Relaxed structures: HfAuCu4

Hydrostatic pressure was applied to HfAuCu4. The atoms and the lattice relaxed at each pressure.

HfAuCu4 (F-43m), relaxed in optB86b-vdW (VASP):
{"group": "F-43m", "cell": {"a": 6.906}, "sites": [["Au", "4c", 0.25, 0.25, 0.25], ["Cu", "16e", 0.1249, 0.1249, 0.6249], ["Hf", "4a", 0, 0, 0]]}

HfAuCu4 (F-43m), relaxed in MS-B86bl (VASP):
{"group": "F-43m", "cell": {"a": 6.869}, "sites": [["Au", "4c", 0.25, 0.25, 0.25], ["Cu", "16e", 0.1248, 0.1248, 0.6248], ["Hf", "4a", 0, 0, 0]]}

HfAuCu4 (F-43m), relaxed in WC (SIESTA):
{"group": "F-43m", "cell": {"a": 6.865}, "sites": [["Au", "4d", 0.25, 0.25, 0.75], ["Cu", "16e", 0.1248, 0.1248, 0.3752], ["Hf", "4a", 0, 0, 0]]}

HfAuCu4 (F-43m), at 2 GPa, relaxed in r2SCAN (our DFT code):
{"group": "F-43m", "cell": {"a": 6.863}, "sites": [["Au", "4c", 0.25, 0.25, 0.25], ["Cu", "16e", 0.1248, 0.1248, 0.6248], ["Hf", "4a", 0, 0, 0]]}

HfAuCu4 (F-43m), at 2 GPa, relaxed in PBEsol (our DFT code):
{"group": "F-43m", "cell": {"a": 6.831}, "sites": [["Au", "4d", 0.25, 0.25, 0.75], ["Cu", "16e", 0.1248, 0.1248, 0.3752], ["Hf", "4a", 0, 0, 0]]}

HfAuCu4 (F-43m), at 2 GPa, relaxed in optB86b-vdW (VASP):
{"group": "F-43m", "cell": {"a": 6.879}, "sites": [["Au", "4d", 0.25, 0.25, 0.75], ["Cu", "16e", 0.1249, 0.1249, 0.3751], ["Hf", "4a", 0, 0, 0]]}

HfAuCu4 (F-43m), at 2 GPa, relaxed in MS-B86bl (VASP):
{"group": "F-43m", "cell": {"a": 6.842}, "sites": [["Au", "4d", 0.25, 0.25, 0.75], ["Cu", "16e", 0.1247, 0.1247, 0.3753], ["Hf", "4a", 0, 0, 0]]}

HfAuCu4 (F-43m), at 2 GPa, relaxed in r2SCAN+SOC (our DFT code):
{"group": "F-43m", "cell": {"a": 6.856}, "sites": [["Au", "4c", 0.25, 0.25, 0.25], ["Cu", "16e", 0.1248, 0.1248, 0.6248], ["Hf", "4a", 0, 0, 0]]}

HfAuCu4 (F-43m), at 2 GPa, relaxed in HSE06 (our DFT code):
{"group": "F-43m", "cell": {"a": 6.911}, "sites": [["Au", "4d", 0.25, 0.25, 0.75], ["Cu", "16e", 0.1247, 0.1247, 0.3753], ["Hf", "4a", 0, 0, 0]]}

HfAuCu4 (F-43m), at 4 GPa, relaxed in r2SCAN (our DFT code):
{"group": "F-43m", "cell": {"a": 6.839}, "sites": [["Au", "4c", 0.25, 0.25, 0.25], ["Cu", "16e", 0.1248, 0.1248, 0.6248], ["Hf", "4a", 0, 0, 0]]}

HfAuCu4 (F-43m), at 4 GPa, relaxed in PBEsol (our DFT code):
{"group": "F-43m", "cell": {"a": 6.807}, "sites": [["Au", "4c", 0.25, 0.25, 0.25], ["Cu", "16e", 0.1248, 0.1248, 0.6248], ["Hf", "4a", 0, 0, 0]]}

HfAuCu4 (F-43m), at 4 GPa, relaxed in optB86b-vdW (VASP):
{"group": "F-43m", "cell": {"a": 6.854}, "sites": [["Au", "4c", 0.25, 0.25, 0.25], ["Cu", "16e", 0.1249, 0.1249, 0.6249], ["Hf", "4a", 0, 0, 0]]}

HfAuCu4 (F-43m), at 4 GPa, relaxed in MS-B86bl (VASP):
{"group": "F-43m", "cell": {"a": 6.817}, "sites": [["Au", "4c", 0.25, 0.25, 0.25], ["Cu", "16e", 0.1247, 0.1247, 0.6247], ["Hf", "4a", 0, 0, 0]]}

HfAuCu4 (F-43m), at 4 GPa, relaxed in r2SCAN+SOC (our DFT code):
{"group": "F-43m", "cell": {"a": 6.832}, "sites": [["Au", "4d", 0.25, 0.25, 0.75], ["Cu", "16e", 0.1248, 0.1248, 0.3752], ["Hf", "4a", 0, 0, 0]]}

HfAuCu4 (F-43m), at 4 GPa, relaxed in HSE06 (our DFT code):
{"group": "F-43m", "cell": {"a": 6.883}, "sites": [["Au", "4c", 0.25, 0.25, 0.25], ["Cu", "16e", 0.1247, 0.1247, 0.6247], ["Hf", "4a", 0, 0, 0]]}

HfAuCu4 (F-43m), at 8 GPa, relaxed in r2SCAN (our DFT code):
{"group": "F-43m", "cell": {"a": 6.793}, "sites": [["Au", "4c", 0.25, 0.25, 0.25], ["Cu", "16e", 0.1248, 0.1248, 0.6248], ["Hf", "4a", 0, 0, 0]]}

HfAuCu4 (F-43m), at 8 GPa, relaxed in PBEsol (our DFT code):
{"group": "F-43m", "cell": {"a": 6.763}, "sites": [["Au", "4d", 0.25, 0.25, 0.75], ["Cu", "16e", 0.1248, 0.1248, 0.3752], ["Hf", "4a", 0, 0, 0]]}

HfAuCu4 (F-43m), at 8 GPa, relaxed in optB86b-vdW (VASP):
{"group": "F-43m", "cell": {"a": 6.807}, "sites": [["Au", "4c", 0.25, 0.25, 0.25], ["Cu", "16e", 0.1248, 0.1248, 0.6248], ["Hf", "4a", 0, 0, 0]]}

HfAuCu4 (F-43m), at 8 GPa, relaxed in MS-B86bl (VASP):
{"group": "F-43m", "cell": {"a": 6.771}, "sites": [["Au", "4d", 0.25, 0.25, 0.75], ["Cu", "16e", 0.1248, 0.1248, 0.3752], ["Hf", "4a", 0, 0, 0]]}

HfAuCu4 (F-43m), at 8 GPa, relaxed in r2SCAN+SOC (our DFT code):
{"group": "F-43m", "cell": {"a": 6.787}, "sites": [["Au", "4d", 0.25, 0.25, 0.75], ["Cu", "16e", 0.1248, 0.1248, 0.3752], ["Hf", "4a", 0, 0, 0]]}

HfAuCu4 (F-43m), at 8 GPa, relaxed in HSE06 (our DFT code):
{"group": "F-43m", "cell": {"a": 6.833}, "sites": [["Au", "4d", 0.25, 0.25, 0.75], ["Cu", "16e", 0.1247, 0.1247, 0.3753], ["Hf", "4a", 0, 0, 0]]}

HfAuCu4 (F-43m), at 8 GPa, relaxed in WC (SIESTA):
{"group": "F-43m", "cell": {"a": 6.777}, "sites": [["Au", "4c", 0.25, 0.25, 0.25], ["Cu", "16e", 0.1248, 0.1248, 0.6248], ["Hf", "4a", 0, 0, 0]]}
